Relaxed structures: Pt5Cu2Ga

Films of Pt5Cu2Ga with (100) faces were cut to different thicknesses. Each has the bulk's composition, and bare surfaces. Indices refer to the conventional cell of the ordered crystal (Pbam). The in-plane lattice was held at the bulk's, and all atoms relaxed.

The (100) surface of Pt5Cu2Ga (Pbam), 5.4 Å film, relaxed in r2SCAN:
16
Lattice="10.7179 0 0 0 3.9355 0 0 0 18.0071" pbc="T T F"
Cu 6.748 1.968 6.92
Pt 9.466 1.968 6.888
Ga 0.194 0 7.134
Pt 2.733 0 7.414
Pt 5.354 0 7.88
Pt 8.007 0 7.901
Pt 1.147 1.968 8.485
Cu 3.864 1.968 8.578
Cu 9.223 1.968 9.429
Pt 6.505 1.968 9.522
Pt 2.648 0 10.106
Pt 10.713 0 10.128
Pt 8.092 0 10.593
Ga 5.553 0 10.873
Cu 1.389 1.968 11.087
Pt 4.107 1.968 11.119

The (100) surface of Pt5Cu2Ga (Pbam), 5.4 Å film, relaxed in PBEsol:
16
Lattice="10.6663 0 0 0 3.918 0 0 0 18.0071" pbc="T T F"
Pt 9.387 1.959 6.904
Cu 6.715 1.959 6.975
Ga 0.174 0 7.137
Pt 2.736 0 7.366
Pt 5.334 0 7.954
Pt 7.977 0 7.977
Pt 1.165 1.959 8.44
Cu 3.844 1.959 8.566
Cu 9.177 1.959 9.441
Pt 6.498 1.959 9.567
Pt 2.644 0 10.03
Pt 0.001 0 10.053
Pt 8.069 0 10.641
Ga 5.507 0 10.87
Cu 1.382 1.959 11.032
Pt 4.054 1.959 11.103

The (100) surface of Pt5Cu2Ga (Pbam), 8.1 Å film, relaxed in r2SCAN:
24
Lattice="10.7179 0 0 0 3.9355 0 0 0 20.6919" pbc="T T F"
Cu 6.862 1.968 6.733
Pt 9.554 1.968 6.864
Ga 0.231 0 7.331
Pt 2.751 0 7.524
Pt 5.379 0 7.668
Pt 8.069 0 7.837
Pt 1.195 1.968 8.701
Cu 3.937 1.968 8.688
Pt 6.527 1.968 9.273
Cu 9.277 1.968 9.357
Pt 2.733 0 10.151
Pt 0 0 10.346
Ga 5.359 0 10.346
Pt 7.985 0 10.541
Cu 1.44 1.968 11.334
Pt 4.191 1.968 11.419
Cu 6.78 1.968 12.004
Pt 9.523 1.968 11.991
Pt 2.649 0 12.855
Pt 5.339 0 13.023
Pt 7.967 0 13.168
Ga 10.487 0 13.361
Pt 1.164 1.968 13.828
Cu 3.856 1.968 13.959

The (100) surface of Pt5Cu2Ga (Pbam), 8.1 Å film, relaxed in PBEsol:
24
Lattice="10.6663 0 0 0 3.918 0 0 0 20.6919" pbc="T T F"
Cu 6.837 1.959 6.745
Pt 9.495 1.959 6.863
Ga 0.218 0 7.375
Pt 2.75 0 7.533
Pt 5.362 0 7.686
Pt 8.04 0 7.86
Pt 1.206 1.959 8.712
Cu 3.93 1.959 8.704
Pt 6.516 1.959 9.276
Cu 9.243 1.959 9.352
Pt 2.712 0 10.145
Pt 0 0 10.346
Ga 5.333 0 10.346
Pt 7.954 0 10.547
Cu 1.423 1.959 11.34
Pt 4.15 1.959 11.416
Cu 6.736 1.959 11.988
Pt 9.46 1.959 11.98
Pt 2.626 0 12.832
Pt 5.304 0 13.006
Pt 7.917 0 13.159
Ga 10.448 0 13.317
Pt 1.171 1.959 13.829
Cu 3.83 1.959 13.947

The (100) surface of Pt5Cu2Ga (Pbam), 10.7 Å film, relaxed in r2SCAN:
32
Lattice="10.7179 0 0 0 3.9355 0 0 0 23.3768" pbc="T T F"
Cu 6.789 1.968 6.758
Pt 9.508 1.968 6.811
Ga 0.179 0 7.353
Pt 2.715 0 7.538
Pt 5.339 0 7.699
Pt 8.029 0 7.819
Pt 1.194 1.968 8.698
Cu 3.91 1.968 8.715
Pt 6.492 1.968 9.303
Cu 9.236 1.968 9.287
Pt 2.741 0 10.171
Pt 10.716 0 10.267
Ga 5.341 0 10.406
Pt 7.965 0 10.552
Cu 1.427 1.968 11.407
Pt 4.162 1.968 11.505
Pt 9.521 1.968 11.872
Cu 6.786 1.968 11.97
Pt 2.606 0 12.824
Ga 10.7 0 12.971
Pt 5.357 0 13.11
Pt 8.1 0 13.206
Pt 1.133 1.968 14.074
Cu 3.877 1.968 14.09
Pt 6.553 1.968 14.679
Cu 9.269 1.968 14.662
Pt 2.67 0 15.558
Pt 10.698 0 15.678
Pt 8.074 0 15.839
Ga 5.538 0 16.024
Cu 1.43 1.968 16.619
Pt 4.15 1.968 16.566

The (100) surface of Pt5Cu2Ga (Pbam), 10.7 Å film, relaxed in PBEsol:
32
Lattice="10.6663 0 0 0 3.918 0 0 0 23.3768" pbc="T T F"
Cu 6.765 1.959 6.771
Pt 9.448 1.959 6.821
Ga 0.17 0 7.385
Pt 2.713 0 7.557
Pt 5.32 0 7.724
Pt 7.997 0 7.852
Pt 1.198 1.959 8.715
Cu 3.899 1.959 8.743
Pt 6.481 1.959 9.306
Cu 9.201 1.959 9.292
Pt 2.713 0 10.173
Pt 10.656 0 10.271
Ga 5.312 0 10.411
Pt 7.926 0 10.563
Cu 1.406 1.959 11.414
Pt 4.124 1.959 11.505
Pt 9.457 1.959 11.871
Cu 6.739 1.959 11.963
Pt 2.593 0 12.814
Ga 10.645 0 12.966
Pt 5.323 0 13.106
Pt 8.046 0 13.204
Pt 1.147 1.959 14.071
Cu 3.868 1.959 14.085
Cu 9.232 1.959 14.633
Pt 6.531 1.959 14.662
Pt 2.664 0 15.525
Pt 10.653 0 15.653
Pt 8.046 0 15.82
Ga 5.503 0 15.992
Cu 1.432 1.959 16.605
Pt 4.115 1.959 16.556

The (100) surface of Pt5Cu2Ga (Pbam), 13.4 Å film, relaxed in r2SCAN:
40
Lattice="10.7179 0 0 0 3.9355 0 0 0 26.0617" pbc="T T F"
Cu 6.812 1.968 6.736
Pt 9.531 1.968 6.816
Ga 0.185 0 7.397
Pt 2.722 0 7.525
Pt 5.352 0 7.679
Pt 8.044 0 7.802
Pt 1.216 1.968 8.718
Cu 3.923 1.968 8.701
Pt 6.519 1.968 9.278
Cu 9.252 1.968 9.298
Pt 2.745 0 10.165
Pt 0.006 0 10.289
Ga 5.337 0 10.351
Pt 7.977 0 10.553
Cu 1.434 1.968 11.436
Pt 4.153 1.968 11.493
Cu 6.808 1.968 11.918
Pt 9.54 1.968 11.895
Pt 2.598 0 12.825
Ga 0 0 13.031
Pt 5.359 0 13.031
Pt 8.12 0 13.237
Cu 3.91 1.968 14.144
Pt 1.178 1.968 14.166
Pt 6.565 1.968 14.568
Cu 9.284 1.968 14.625
Pt 2.741 0 15.508
Ga 5.381 0 15.711
Pt 10.712 0 15.773
Pt 7.973 0 15.897
Cu 1.465 1.968 16.764
Pt 4.199 1.968 16.784
Pt 9.502 1.968 17.344
Cu 6.795 1.968 17.361
Pt 2.674 0 18.26
Pt 5.366 0 18.383
Pt 7.996 0 18.537
Ga 10.533 0 18.664
Pt 1.187 1.968 19.245
Cu 3.906 1.968 19.326

The (100) surface of Pt5Cu2Ga (Pbam), 13.4 Å film, relaxed in PBEsol:
40
Lattice="10.6663 0 0 0 3.918 0 0 0 26.0617" pbc="T T F"
Cu 6.783 1.959 6.755
Pt 9.467 1.959 6.834
Ga 0.173 0 7.432
Pt 2.716 0 7.554
Pt 5.329 0 7.706
Pt 8.007 0 7.842
Pt 1.217 1.959 8.741
Cu 3.909 1.959 8.738
Pt 6.502 1.959 9.288
Cu 9.214 1.959 9.307
Pt 2.716 0 10.177
Pt 10.664 0 10.299
Ga 5.305 0 10.362
Pt 7.938 0 10.57
Cu 1.415 1.959 11.451
Pt 4.117 1.959 11.504
Cu 6.763 1.959 11.918
Pt 9.477 1.959 11.896
Pt 2.591 0 12.823
Ga 0 0 13.031
Pt 5.333 0 13.031
Pt 8.076 0 13.238
Cu 3.903 1.959 14.144
Pt 1.189 1.959 14.165
Pt 6.549 1.959 14.558
Cu 9.252 1.959 14.611
Pt 2.728 0 15.492
Ga 5.361 0 15.7
Pt 0.002 0 15.763
Pt 7.951 0 15.885
Cu 1.452 1.959 16.754
Pt 4.164 1.959 16.774
Cu 6.757 1.959 17.323
Pt 9.45 1.959 17.32
Pt 2.659 0 18.22
Pt 5.337 0 18.356
Pt 7.95 0 18.508
Ga 10.493 0 18.629
Pt 1.2 1.959 19.228
Cu 3.883 1.959 19.307
